Computed properties of HfZrRuNi (P4mm)

This crystal was built from HfTiRuCo (P4mm) by replacing Co by Ni, then replacing Ti by Zr.

Method
We optimised the atoms and lattice with plane-wave PBEsol in VASP, keeping the symmetry. We then ran TASK (VASP) on the result. For comparison we relaxed it with the machine-learned potential SevenNet-l3i5.

Computing times, on virtual CPUs of a shared Intel Xeon server
Method | k-points | One run
PBEsol (VASP) | 11×11×6 | not given
r2SCAN (Quantum ESPRESSO) | 11×11×6 | 7.8 min on 4 CPUs
TASK (VASP) | 11×11×6 | not given
RPA@r2SCAN (VASP) | n/a | not given
SevenNet-l3i5 | n/a | under 1 s on 1 CPU
One run is the wall time to compute the 4-atom cell from scratch, at fixed geometry with those k-points, plus any analysis of its bands, orbitals and charges, which differs between methods. The RPA's time for a cell covers about twenty starts of its program, on the primitive cell and several k-meshes, which count as one run.

The properties listed below are for a state with no moment on Ni. The Fermi velocity is from interpolated bands, which at times puts it 10 to 20% too low. TASK is a meta-GGA for band gaps, whose exchange depends strongly on the kinetic energy density, with LDA correlation. The density of states is a broadened average over interpolated bands, and can be 20% or more from the value at the Fermi level itself.

Structure
The crystal is tetragonal, P4mm (No. 99), with a = 3.186 Å, c = 6.383 Å. Its sites are Zr 1a (0, 0, 0.490); Ni 1b (1/2, 1/2, 0.235); Ru 1b (1/2, 1/2, 0.749); Hf 1a (0, 0, 0.998).

Properties
Formation energy (eV/atom): PBEsol gives −0.536, SevenNet-l3i5 gives −0.570
Volume per atom (Å³): PBEsol gives 16.20, SevenNet-l3i5 gives 17.15
Bulk modulus (GPa): SevenNet-l3i5 gives 171
Density of states at E_F (states/eV per atom): PBEsol gives 0.76, TASK gives 0.64
Mean Fermi velocity (10⁵ m/s): PBEsol gives 3.7, TASK gives 4.3

It has no band gap in PBEsol.

Stability
At 0 K, SevenNet-l3i5 finds no imaginary vibration in a supercell of 16 atoms. The RPA's numerical error is about 5 meV per atom in a crystal with a clear gap and 15 in one without, or at times three times that, so it doesn't resolve smaller differences. Its formation energies count from magnetic elements whose own energies can be 0.1 to 0.2 eV per atom off. In RPA@r2SCAN (VASP), at the PBEsol geometry and so with some strain energy, this crystal's formation energy from the elements is −0.525 eV/atom.